Relaxed structures: MgZn2O3

In MgZn2O3, every O atom was replaced by S, Se or Te. Each began in the structure of MgZn2O3, and the atoms and the lattice relaxed within its symmetry.

MgZn2S3 (P-3m1), unstable to distortion according to a learned potential, relaxed in r2SCAN (VASP):
{"group": "P-3m1", "cell": {"a": 3.615, "c": 8.841}, "sites": [["Mg", "1a", 0, 0, 0], ["S", "1b", 0, 0, 0.5], ["S", "2d", "1/3", "2/3", 0.8277], ["Zn", "2d", "1/3", "2/3", 0.3351]]}

MgZn2S3 (P-3m1), unstable to distortion according to a learned potential, relaxed in PBEsol (VASP):
{"group": "P-3m1", "cell": {"a": 3.592, "c": 8.78}, "sites": [["Mg", "1a", 0, 0, 0], ["S", "1b", 0, 0, 0.5], ["S", "2d", "1/3", "2/3", 0.8259], ["Zn", "2d", "1/3", "2/3", 0.3355]]}

MgZn2Se3 (P-3m1), unstable to distortion according to a learned potential, relaxed in PBEsol (VASP):
{"group": "P-3m1", "cell": {"a": 3.772, "c": 9.253}, "sites": [["Mg", "1a", 0, 0, 0], ["Se", "1b", 0, 0, 0.5], ["Se", "2d", "1/3", "2/3", 0.8249], ["Zn", "2d", "1/3", "2/3", 0.3358]]}

MgZn2Te3 (P-3m1), unstable to distortion according to a learned potential, relaxed in r2SCAN (VASP):
{"group": "P-3m1", "cell": {"a": 4.096, "c": 10.124}, "sites": [["Mg", "1a", 0, 0, 0], ["Te", "1b", 0, 0, 0.5], ["Te", "2d", "1/3", "2/3", 0.825], ["Zn", "2d", "1/3", "2/3", 0.3363]]}

MgZn2Te3 (P-3m1), unstable to distortion according to a learned potential, relaxed in PBEsol (VASP):
{"group": "P-3m1", "cell": {"a": 4.045, "c": 10.073}, "sites": [["Mg", "1a", 0, 0, 0], ["Te", "1b", 0, 0, 0.5], ["Te", "2d", "1/3", "2/3", 0.8226], ["Zn", "2d", "1/3", "2/3", 0.3371]]}
